Relaxed structures: HfTiIr2Co2Zn2

One point defect at a time was put into HfTiIr2Co2Zn2: Co vacancy; Ir vacancy. The perfect cell has 32 atoms. Its lattice was held, and the atoms relaxed.

HfTiIr2Co2Zn2 (P-4m2), relaxed in r2SCAN:
{"group": "P-4m2", "cell": {"a": 4.266, "c": 6.061}, "sites": [["Co", "2g", 0, 0.5, 0.2605], ["Hf", "1a", 0, 0, 0], ["Ir", "2g", 0, 0.5, 0.7393], ["Ti", "1c", 0.5, 0.5, 0.5], ["Zn", "1b", 0.5, 0.5, 0], ["Zn", "1d", 0, 0, 0.5]]}

HfTiIr2Co2Zn2 (P-4m2), relaxed in PBEsol:
{"group": "P-4m2", "cell": {"a": 4.243, "c": 6.041}, "sites": [["Co", "2g", 0, 0.5, 0.2608], ["Hf", "1a", 0, 0, 0], ["Ir", "2g", 0, 0.5, 0.7392], ["Ti", "1c", 0.5, 0.5, 0.5], ["Zn", "1b", 0.5, 0.5, 0], ["Zn", "1d", 0, 0, 0.5]]}

HfTiIr2Co2Zn2 (P-4m2), relaxed in r2SCAN+rVV10:
{"group": "P-4m2", "cell": {"a": 4.252, "c": 6.041}, "sites": [["Co", "2g", 0, 0.5, 0.2603], ["Hf", "1a", 0, 0, 0], ["Ir", "2g", 0, 0.5, 0.7393], ["Ti", "1c", 0.5, 0.5, 0.5], ["Zn", "1b", 0.5, 0.5, 0], ["Zn", "1d", 0, 0, 0.5]]}

A neutral Co vacancy in HfTiIr2Co2Zn2 (P-4m2), 32-atom cell, relaxed in r2SCAN:
{"group": "Imm2", "cell": {"a": 8.531, "b": 8.531, "c": 12.122}, "sites": [["Co", "2a", 0, 0, 0.8794], ["Co", "2b", 0, 0.5, 0.3812], ["Co", "2b", 0, 0.5, 0.8796], ["Co", "8e", 0.2492, 0.2505, 0.6199], ["Hf", "4c", 0.2424, 0, 0.2537], ["Hf", "4c", 0.2496, 0.5, 0.2495], ["Ir", "2a", 0, 0, 0.1176], ["Ir", "2a", 0, 0, 0.6215], ["Ir", "2b", 0, 0.5, 0.1181], ["Ir", "2b", 0, 0.5, 0.6214], ["Ir", "8e", 0.2481, 0.2473, 0.8806], ["Ti", "4d", 0, 0.2448, 0.4973], ["Ti", "4d", 0, 0.2495, 0.9996], ["Zn", "4c", 0.2456, 0, 0.4981], ["Zn", "4c", 0.2481, 0.5, 0.5015], ["Zn", "4d", 0, 0.2506, 0.2502], ["Zn", "4d", 0, 0.252, 0.7494]]}

A neutral Co vacancy in HfTiIr2Co2Zn2 (P-4m2), 32-atom cell, relaxed in PBEsol:
{"group": "Imm2", "cell": {"a": 8.487, "b": 8.487, "c": 12.082}, "sites": [["Co", "2a", 0, 0, 0.8794], ["Co", "2b", 0, 0.5, 0.3817], ["Co", "2b", 0, 0.5, 0.8799], ["Co", "8e", 0.2491, 0.2505, 0.6197], ["Hf", "4c", 0.2428, 0, 0.2536], ["Hf", "4c", 0.2491, 0.5, 0.2493], ["Ir", "2a", 0, 0, 0.1177], ["Ir", "2a", 0, 0, 0.6217], ["Ir", "2b", 0, 0.5, 0.1177], ["Ir", "2b", 0, 0.5, 0.6213], ["Ir", "8e", 0.248, 0.2472, 0.8806], ["Ti", "4d", 0, 0.2453, 0.4976], ["Ti", "4d", 0, 0.2496, 0.9997], ["Zn", "4c", 0.2448, 0, 0.4978], ["Zn", "4c", 0.2484, 0.5, 0.5015], ["Zn", "4d", 0, 0.2502, 0.2504], ["Zn", "4d", 0, 0.2518, 0.7495]]}

A neutral Co vacancy in HfTiIr2Co2Zn2 (P-4m2), 32-atom cell, relaxed in r2SCAN+rVV10:
{"group": "Imm2", "cell": {"a": 8.504, "b": 8.504, "c": 12.081}, "sites": [["Co", "2a", 0, 0, 0.8793], ["Co", "2b", 0, 0.5, 0.3812], ["Co", "2b", 0, 0.5, 0.8795], ["Co", "8e", 0.2493, 0.2505, 0.62], ["Hf", "4c", 0.2422, 0, 0.2538], ["Hf", "4c", 0.2495, 0.5, 0.2495], ["Ir", "2a", 0, 0, 0.1175], ["Ir", "2a", 0, 0, 0.6216], ["Ir", "2b", 0, 0.5, 0.1181], ["Ir", "2b", 0, 0.5, 0.6215], ["Ir", "8e", 0.248, 0.2473, 0.8806], ["Ti", "4d", 0, 0.2446, 0.4972], ["Ti", "4d", 0, 0.2495, 0.9996], ["Zn", "4c", 0.2455, 0, 0.4981], ["Zn", "4c", 0.248, 0.5, 0.5015], ["Zn", "4d", 0, 0.2504, 0.2502], ["Zn", "4d", 0, 0.252, 0.7494]]}

A neutral Ir vacancy in HfTiIr2Co2Zn2 (P-4m2), 32-atom cell, relaxed in r2SCAN:
{"group": "Imm2", "cell": {"a": 8.531, "b": 8.531, "c": 12.122}, "sites": [["Co", "2a", 0, 0, 0.3775], ["Co", "2a", 0, 0, 0.8824], ["Co", "2b", 0, 0.5, 0.3787], ["Co", "2b", 0, 0.5, 0.8823], ["Co", "8e", 0.2475, 0.2469, 0.1193], ["Hf", "4c", 0.2356, 0, 0.7433], ["Hf", "4c", 0.2495, 0.5, 0.7504], ["Ir", "2a", 0, 0, 0.1203], ["Ir", "2b", 0, 0.5, 0.1201], ["Ir", "2b", 0, 0.5, 0.6183], ["Ir", "8e", 0.249, 0.2506, 0.3802], ["Ti", "4d", 0, 0.2391, 0.5059], ["Ti", "4d", 0, 0.25, 0.0001], ["Zn", "4c", 0.2394, 0, 0.5042], ["Zn", "4c", 0.249, 0.5, 0.4986], ["Zn", "4d", 0, 0.2488, 0.7483], ["Zn", "4d", 0, 0.2532, 0.2507]]}

A neutral Ir vacancy in HfTiIr2Co2Zn2 (P-4m2), 32-atom cell, relaxed in PBEsol:
{"group": "Imm2", "cell": {"a": 8.487, "b": 8.487, "c": 12.082}, "sites": [["Co", "2a", 0, 0, 0.3771], ["Co", "2a", 0, 0, 0.8826], ["Co", "2b", 0, 0.5, 0.3791], ["Co", "2b", 0, 0.5, 0.8829], ["Co", "8e", 0.2471, 0.2466, 0.1191], ["Hf", "4c", 0.2356, 0, 0.7432], ["Hf", "4c", 0.249, 0.5, 0.7505], ["Ir", "2a", 0, 0, 0.1205], ["Ir", "2b", 0, 0.5, 0.12], ["Ir", "2b", 0, 0.5, 0.618], ["Ir", "8e", 0.2488, 0.2507, 0.3802], ["Ti", "4d", 0, 0.2386, 0.5061], ["Ti", "4d", 0, 0.25, 0.9999], ["Zn", "4c", 0.2388, 0, 0.5044], ["Zn", "4c", 0.2493, 0.5, 0.4986], ["Zn", "4d", 0, 0.2489, 0.7482], ["Zn", "4d", 0, 0.2532, 0.2506]]}

A neutral Ir vacancy in HfTiIr2Co2Zn2 (P-4m2), 32-atom cell, relaxed in r2SCAN+rVV10:
{"group": "Imm2", "cell": {"a": 8.504, "b": 8.504, "c": 12.081}, "sites": [["Co", "2a", 0, 0, 0.3774], ["Co", "2a", 0, 0, 0.8825], ["Co", "2b", 0, 0.5, 0.3786], ["Co", "2b", 0, 0.5, 0.8822], ["Co", "8e", 0.2474, 0.2468, 0.1194], ["Hf", "4c", 0.2349, 0, 0.743], ["Hf", "4c", 0.2494, 0.5, 0.7504], ["Ir", "2a", 0, 0, 0.1204], ["Ir", "2b", 0, 0.5, 0.1202], ["Ir", "2b", 0, 0.5, 0.6183], ["Ir", "8e", 0.2489, 0.2507, 0.3801], ["Ti", "4d", 0, 0.2383, 0.5063], ["Ti", "4d", 0, 0.2501, 0], ["Zn", "4c", 0.2394, 0, 0.5041], ["Zn", "4c", 0.2489, 0.5, 0.4985], ["Zn", "4d", 0, 0.2488, 0.7483], ["Zn", "4d", 0, 0.2532, 0.2507]]}
